Relaxed structures: ZrTi4VN6

One point defect at a time was put into ZrTi4VN6: N vacancy (next to 5 Ti and 1 V); N vacancy (next to 3 Ti, 2 V and 1 Zr); V-on-Ti antisite (site 4 of 4). The perfect cell has 36 atoms. Its lattice was held, and the atoms relaxed.

ZrTi4VN6 (P1), relaxed in r2SCAN:
36
Lattice="1.4085 -3.0327 -5.8911 6.6197 1.5163 -0.0167 -1.4085 -6.0654 5.8911" pbc="T T T"
N 3.475 -3.033 -5.406
Ti 3.251 -1.515 -3.966
N 5.179 -1.517 -3.46
Zr 7.297 -1.516 -2.986
N 2.833 -6.065 -2.443
N 2.833 -3.032 -2.443
Ti 4.821 -6.067 -1.925
Ti 4.821 -3.034 -1.925
Ti 4.821 -0.002 -1.925
N 0.348 -7.582 -1.402
N 0.348 -4.549 -1.402
N 0.348 -1.516 -1.402
Ti 2.523 -7.583 -0.894
Ti 2.523 -4.551 -0.894
Ti 2.523 -1.518 -0.894
N 4.548 -7.581 -0.495
N 4.548 -4.548 -0.495
N 4.548 -1.515 -0.495
Ti 6.569 -7.583 -0.022
Ti 6.569 -4.55 -0.022
Ti 6.569 -1.517 -0.022
N 2.066 -6.066 0.485
N 2.066 -3.033 0.485
V 4.13 -6.063 0.885
V 4.13 -3.03 0.885
V 4.13 0.003 0.885
N -0.327 -7.582 1.395
N -0.327 -4.549 1.395
N -0.327 -1.517 1.395
Ti 1.843 -4.548 1.925
Ti 1.843 -1.515 1.925
N 3.771 -4.55 2.432
N 3.771 -1.517 2.432
Zr 5.889 -4.549 2.905
Zr 5.889 -1.516 2.905
N 1.425 -6.065 3.448

ZrTi4VN6 (P1), relaxed in PBEsol:
36
Lattice="1.3962 -3.0108 -5.8516 6.5663 1.5054 -0.0155 -1.3962 -6.0217 5.8516" pbc="T T T"
N 3.461 -3.011 -5.368
Ti 3.202 -1.505 -3.933
N 5.132 -1.506 -3.444
Zr 7.24 -1.505 -2.962
N 2.814 -6.021 -2.426
N 2.814 -3.01 -2.426
Ti 4.792 -6.023 -1.912
Ti 4.792 -3.012 -1.912
Ti 4.792 -0.001 -1.912
N 0.347 -7.527 -1.387
N 0.347 -4.516 -1.387
N 0.347 -1.505 -1.387
Ti 2.488 -7.528 -0.906
Ti 2.488 -4.517 -0.906
Ti 2.488 -1.506 -0.906
N 4.505 -7.526 -0.482
N 4.505 -4.516 -0.482
N 4.505 -1.505 -0.482
Ti 6.529 -7.528 -0.019
Ti 6.529 -4.517 -0.019
Ti 6.529 -1.506 -0.019
N 2.065 -6.022 0.483
N 2.065 -3.011 0.483
V 4.107 -6.02 0.888
V 4.107 -3.009 0.888
V 4.107 0.002 0.888
N 6.233 -6.022 1.364
N 6.233 -3.011 1.364
N 6.233 0 1.364
Ti 1.806 -4.516 1.918
Ti 1.806 -1.505 1.918
N 3.736 -4.517 2.407
N 3.736 -1.506 2.407
Zr 5.843 -4.516 2.889
Zr 5.843 -1.505 2.889
N 1.418 -6.021 3.426

A neutral N vacancy (next to 5 Ti and 1 V) in ZrTi4VN6 (P1), 36-atom cell, relaxed in r2SCAN:
35
Lattice="1.4085 -3.0327 -5.8911 6.6197 1.5163 -0.0167 -1.4085 -6.0654 5.8911" pbc="T T T"
N 5.172 -1.522 -3.458
Zr 7.301 -1.513 -2.989
N 2.84 -3.037 -2.451
N 2.842 -6.065 -2.443
Ti 4.848 -6.047 -1.906
Ti 4.826 -3.006 -1.937
Ti 4.824 -0.028 -1.912
N 0.351 -7.592 -1.397
N 0.341 -4.548 -1.401
N 0.349 -1.506 -1.392
Ti 2.529 -7.526 -1
Ti 2.529 -1.585 -0.971
Ti 2.518 -4.547 -0.884
N 4.551 -4.553 -0.491
N 4.53 -1.501 -0.488
Ti 6.496 -7.579 -0.035
Ti 6.583 -4.548 -0.011
Ti 6.545 -1.514 -0.015
N 2.072 -6.083 0.477
N 2.078 -3.013 0.493
V 4.16 -3.022 0.85
V 4.126 -6.12 0.901
V 4.23 0.015 0.935
N -0.317 -7.591 1.385
N -0.322 -4.546 1.402
N -0.307 -1.507 1.39
Ti 1.842 -4.552 1.919
Ti 1.82 -7.5 1.984
Ti 1.803 -1.58 2.009
N 3.764 -4.548 2.429
N 3.752 -1.508 2.414
Zr 5.88 -4.554 2.904
Zr 5.869 -1.514 2.904
N 1.421 -6.062 3.45
N 3.114 -4.567 5.385

A neutral N vacancy (next to 5 Ti and 1 V) in ZrTi4VN6 (P1), 36-atom cell, relaxed in PBEsol:
35
Lattice="1.3962 -3.0108 -5.8516 6.5663 1.5054 -0.0155 -1.3962 -6.0217 5.8516" pbc="T T T"
N 5.124 -1.516 -3.45
Zr 7.243 -1.502 -2.964
N 2.82 -6.021 -2.427
N 2.819 -3.015 -2.436
Ti 4.816 -6.005 -1.898
Ti 4.797 -2.987 -1.921
Ti 4.793 -0.024 -1.902
N 0.351 -7.537 -1.38
N 0.339 -4.515 -1.384
N 0.35 -1.495 -1.374
Ti 2.498 -7.467 -1.01
Ti 2.5 -1.578 -0.98
Ti 2.49 -4.516 -0.896
N 4.511 -4.519 -0.477
N 4.486 -1.49 -0.474
Ti 6.444 -7.523 -0.034
Ti 6.538 -4.516 -0.011
Ti 6.501 -1.501 -0.014
N 2.067 -6.041 0.477
N 2.069 -2.992 0.489
V 4.101 -6.068 0.898
V 4.132 -3.005 0.856
V 4.233 0.011 0.934
N -0.323 -7.535 1.371
N -0.328 -4.515 1.385
N -0.303 -1.494 1.378
Ti 1.808 -4.518 1.913
Ti 1.787 -7.443 1.983
Ti 1.766 -1.572 2.003
N 3.733 -4.517 2.402
N 3.718 -1.494 2.387
Zr 5.835 -4.52 2.891
Zr 5.826 -1.504 2.889
N 1.412 -6.017 3.431
N 3.081 -4.536 5.36

A neutral N vacancy (next to 3 Ti, 2 V and 1 Zr) in ZrTi4VN6 (P1), 36-atom cell, relaxed in r2SCAN:
35
Lattice="1.4085 -3.0327 -5.8911 6.6197 1.5163 -0.0167 -1.4085 -6.0654 5.8911" pbc="T T T"
Ti 8.006 -1.522 -5.895
N 3.496 -3.03 -5.396
Zr 7.306 -1.518 -2.985
N 2.84 -3.028 -2.454
N 2.832 -6.069 -2.446
Ti 4.818 -6.073 -1.931
Ti 4.821 -3.087 -1.906
N 0.353 -7.579 -1.403
N 6.947 -3.035 -1.426
N 6.955 0.002 -1.422
Ti 2.52 -7.587 -0.877
Ti 2.487 -4.543 -0.92
Ti 2.514 -1.523 -0.91
N 4.549 -7.579 -0.475
N 4.543 -4.544 -0.492
N 4.537 -1.53 -0.516
Ti 6.614 -4.545 -0.013
Ti 6.55 -1.512 -0.031
N 2.11 -6.069 0.504
N 2.056 -3.031 0.48
V 4.166 -6.016 0.875
V 4.116 -3.042 0.929
V 4.152 -0.058 0.856
N -0.32 -7.579 1.396
N -0.322 -4.548 1.395
N -0.332 -1.519 1.391
Ti 1.741 -7.584 1.913
Ti 1.846 -4.547 1.92
Ti 1.83 -1.504 1.913
N 3.777 -4.54 2.438
N 3.762 -1.53 2.443
Zr 5.9 -4.553 2.91
Zr 5.887 -1.508 2.896
N 1.447 -6.063 3.446
Ti 3.418 -5.994 3.977

A neutral N vacancy (next to 3 Ti, 2 V and 1 Zr) in ZrTi4VN6 (P1), 36-atom cell, relaxed in PBEsol:
35
Lattice="1.3962 -3.0108 -5.8516 6.5663 1.5054 -0.0155 -1.3962 -6.0217 5.8516" pbc="T T T"
Ti 7.956 -1.509 -5.855
N 3.482 -3.005 -5.355
Zr 7.258 -1.508 -2.956
N 2.818 -3.005 -2.437
Ti 4.79 -6.028 -1.93
Ti 4.784 -3.076 -1.872
N 0.352 -7.525 -1.388
N 6.893 -3.012 -1.41
N 0.334 -1.504 -1.392
Ti 2.488 -7.531 -0.89
Ti 2.456 -4.517 -0.926
Ti 2.481 -1.508 -0.922
N 4.505 -4.508 -0.485
N 4.499 -1.524 -0.513
N 4.507 -7.522 -0.447
Ti 0.005 -6.019 0.003
Ti 6.512 -1.5 -0.027
N 2.107 -6.028 0.506
N 2.051 -3.01 0.478
V 4.15 -5.949 0.848
V 4.124 -0.089 0.845
V 4.087 -3.019 0.935
N 6.233 -6.021 1.366
N -0.329 -4.515 1.378
N 6.22 0 1.362
Ti 1.7 -7.526 1.899
Ti 1.812 -4.516 1.918
Ti 1.794 -1.495 1.907
N 3.745 -4.517 2.413
N 3.729 -1.511 2.416
Zr 5.856 -4.518 2.895
Zr 5.842 -1.499 2.882
N 1.442 -6.022 3.422
N 1.415 -3.015 3.42
Ti 3.397 -5.934 3.969

A neutral V-on-Ti antisite (site 4 of 4) in ZrTi4VN6 (P1), 36-atom cell, relaxed in r2SCAN:
36
Lattice="1.4085 -3.0327 -5.8911 6.6197 1.5163 -0.0167 -1.4085 -6.0654 5.8911" pbc="T T T"
V 5.516 -2.818 -4.956
Ti 3.26 -1.522 -3.954
N 5.176 -4.54 -3.467
N 5.175 -1.548 -3.373
Zr 7.264 -4.531 -2.987
Zr 7.299 -1.522 -2.97
N 2.835 -3.035 -2.438
Ti 4.822 -0.048 -1.962
Ti 4.822 -6.039 -1.923
V 4.792 -3.028 -1.815
N 0.345 -7.58 -1.418
N 0.348 -4.547 -1.389
N 0.354 -1.514 -1.401
Ti 2.526 -7.572 -0.916
Ti 2.541 -4.531 -0.909
Ti 2.548 -1.562 -0.916
N 4.538 -4.631 -0.453
N 4.527 -1.431 -0.443
Ti 6.576 -7.578 -0.02
Ti 6.563 -4.542 -0.036
Ti 6.526 -1.531 -0.043
N 2.066 -6.071 0.482
N 2.099 -3.025 0.49
N 2.082 0.003 0.477
V 4.201 -3.043 0.744
V 4.1 -6.242 0.918
N -0.334 -7.596 1.396
N 6.286 -3.025 1.374
N 6.284 0.009 1.373
Ti 1.844 -4.534 1.908
Ti 1.864 -1.507 1.956
N 3.769 -4.553 2.414
Zr 5.887 -4.553 2.894
N 1.421 -6.067 3.436
N 1.425 -3.028 3.434
N 3.16 -4.555 5.324

A neutral V-on-Ti antisite (site 4 of 4) in ZrTi4VN6 (P1), 36-atom cell, relaxed in PBEsol:
36
Lattice="1.3962 -3.0108 -5.8516 6.5663 1.5054 -0.0155 -1.3962 -6.0217 5.8516" pbc="T T T"
V 5.492 -2.83 -4.932
Ti 3.211 -1.513 -3.926
N 5.13 -4.499 -3.448
N 5.131 -1.544 -3.378
Zr 7.213 -4.502 -2.964
Zr 7.245 -1.513 -2.948
N 2.812 -6.014 -2.435
N 2.824 -3.012 -2.418
Ti 4.79 -5.999 -1.908
Ti 4.792 -0.046 -1.941
V 4.765 -3.003 -1.828
N 0.344 -7.524 -1.398
N 0.342 -4.516 -1.378
N 0.353 -1.504 -1.386
Ti 2.49 -7.521 -0.924
Ti 2.504 -4.504 -0.911
Ti 2.51 -1.536 -0.917
N 4.496 -4.573 -0.444
N 4.49 -1.445 -0.438
Ti 6.526 -7.524 -0.019
Ti 6.522 -4.508 -0.029
Ti 6.497 -1.518 -0.033
N 2.062 -6.028 0.481
N 2.085 -3.005 0.487
N 2.075 0.003 0.477
V 4.164 -3.019 0.77
V 4.083 -6.168 0.908
N 6.229 -6.032 1.366
N 6.23 -3.006 1.362
N 6.229 0.007 1.359
Ti 1.807 -4.504 1.908
Ti 1.826 -1.497 1.94
N 3.736 -4.519 2.39
Zr 5.838 -4.519 2.88
N 1.414 -6.027 3.416
N 3.124 -4.521 5.304
